Relaxed structures: SnCd3Se4

Biaxial strain was applied to SnCd3Se4 in the (001) plane. Positive strain is tensile. The atoms and the rest of the lattice relaxed, so that the only stress is the imposed one.

SnCd3Se4 (I4/mmm), relaxed in SOGGA11 (VASP):
{"group": "I4/mmm", "cell": {"a": 5.748, "c": 11.446}, "sites": [["Cd", "2b", 0, 0, 0.5], ["Cd", "4d", 0, 0.5, 0.25], ["Se", "4c", 0, 0.5, 0], ["Se", "4e", 0, 0, 0.2543], ["Sn", "2a", 0, 0, 0]]}

SnCd3Se4 (I4/mmm), -1% biaxial strain in the (001) plane, relaxed in r2SCAN (VASP):
{"group": "I4/mmm", "cell": {"a": 5.724, "c": 11.552}, "sites": [["Cd", "2b", 0, 0, 0.5], ["Cd", "4d", 0, 0.5, 0.25], ["Se", "4c", 0, 0.5, 0], ["Se", "4e", 0, 0, 0.2558], ["Sn", "2a", 0, 0, 0]]}

SnCd3Se4 (I4/mmm), -1% biaxial strain in the (001) plane, relaxed in PBEsol (VASP):
{"group": "I4/mmm", "cell": {"a": 5.659, "c": 11.444}, "sites": [["Cd", "2b", 0, 0, 0.5], ["Cd", "4d", 0, 0.5, 0.25], ["Se", "4c", 0, 0.5, 0], ["Se", "4e", 0, 0, 0.2548], ["Sn", "2a", 0, 0, 0]]}

SnCd3Se4 (I4/mmm), -1% biaxial strain in the (001) plane, relaxed in SOGGA11 (VASP):
{"group": "I4/mmm", "cell": {"a": 5.69, "c": 11.503}, "sites": [["Cd", "2b", 0, 0, 0.5], ["Cd", "4d", 0, 0.5, 0.25], ["Se", "4c", 0, 0.5, 0], ["Se", "4e", 0, 0, 0.2536], ["Sn", "2a", 0, 0, 0]]}

SnCd3Se4 (I4/mmm), -2% biaxial strain in the (001) plane, relaxed in r2SCAN (VASP):
{"group": "I4/mmm", "cell": {"a": 5.667, "c": 11.637}, "sites": [["Cd", "2b", 0, 0, 0.5], ["Cd", "4d", 0, 0.5, 0.25], ["Se", "4c", 0, 0.5, 0], ["Se", "4e", 0, 0, 0.2548], ["Sn", "2a", 0, 0, 0]]}

SnCd3Se4 (I4/mmm), -2% biaxial strain in the (001) plane, relaxed in PBEsol (VASP):
{"group": "I4/mmm", "cell": {"a": 5.602, "c": 11.52}, "sites": [["Cd", "2b", 0, 0, 0.5], ["Cd", "4d", 0, 0.5, 0.25], ["Se", "4c", 0, 0.5, 0], ["Se", "4e", 0, 0, 0.2539], ["Sn", "2a", 0, 0, 0]]}

SnCd3Se4 (I4/mmm), -2% biaxial strain in the (001) plane, relaxed in SOGGA11 (VASP):
{"group": "I4/mmm", "cell": {"a": 5.632, "c": 11.563}, "sites": [["Cd", "2b", 0, 0, 0.5], ["Cd", "4d", 0, 0.5, 0.25], ["Se", "4c", 0, 0.5, 0], ["Se", "4e", 0, 0, 0.2529], ["Sn", "2a", 0, 0, 0]]}

SnCd3Se4 (I4/mmm), -3% biaxial strain in the (001) plane, relaxed in r2SCAN (VASP):
{"group": "I4/mmm", "cell": {"a": 5.609, "c": 11.728}, "sites": [["Cd", "2b", 0, 0, 0.5], ["Cd", "4d", 0, 0.5, 0.25], ["Se", "4c", 0, 0.5, 0], ["Se", "4e", 0, 0, 0.2538], ["Sn", "2a", 0, 0, 0]]}

SnCd3Se4 (I4/mmm), -3% biaxial strain in the (001) plane, relaxed in PBEsol (VASP):
{"group": "I4/mmm", "cell": {"a": 5.545, "c": 11.598}, "sites": [["Cd", "2b", 0, 0, 0.5], ["Cd", "4d", 0, 0.5, 0.25], ["Se", "4c", 0, 0.5, 0], ["Se", "4e", 0, 0, 0.253], ["Sn", "2a", 0, 0, 0]]}

SnCd3Se4 (I4/mmm), -3% biaxial strain in the (001) plane, relaxed in SOGGA11 (VASP):
{"group": "I4/mmm", "cell": {"a": 5.575, "c": 11.627}, "sites": [["Cd", "2b", 0, 0, 0.5], ["Cd", "4d", 0, 0.5, 0.25], ["Se", "4c", 0, 0.5, 0], ["Se", "4e", 0, 0, 0.252], ["Sn", "2a", 0, 0, 0]]}

SnCd3Se4 (I4/mmm), -3% biaxial strain in the (001) plane, other dimensions held, relaxed in r2SCAN (VASP):
{"group": "I4/mmm", "cell": {"a": 5.609, "c": 11.474}, "sites": [["Cd", "2b", 0, 0, 0.5], ["Cd", "4d", 0, 0.5, 0.25], ["Se", "4c", 0, 0.5, 0], ["Se", "4e", 0, 0, 0.2545], ["Sn", "2a", 0, 0, 0]]}

SnCd3Se4 (I4/mmm), -3% biaxial strain in the (001) plane, other dimensions held, relaxed in PBEsol (VASP):
{"group": "I4/mmm", "cell": {"a": 5.545, "c": 11.372}, "sites": [["Cd", "2b", 0, 0, 0.5], ["Cd", "4d", 0, 0.5, 0.25], ["Se", "4c", 0, 0.5, 0], ["Se", "4e", 0, 0, 0.2537], ["Sn", "2a", 0, 0, 0]]}

SnCd3Se4 (I4/mmm), -3% biaxial strain in the (001) plane, other dimensions held, relaxed in SOGGA11 (VASP):
{"group": "I4/mmm", "cell": {"a": 5.575, "c": 11.446}, "sites": [["Cd", "2b", 0, 0, 0.5], ["Cd", "4d", 0, 0.5, 0.25], ["Se", "4c", 0, 0.5, 0], ["Se", "4e", 0, 0, 0.2527], ["Sn", "2a", 0, 0, 0]]}
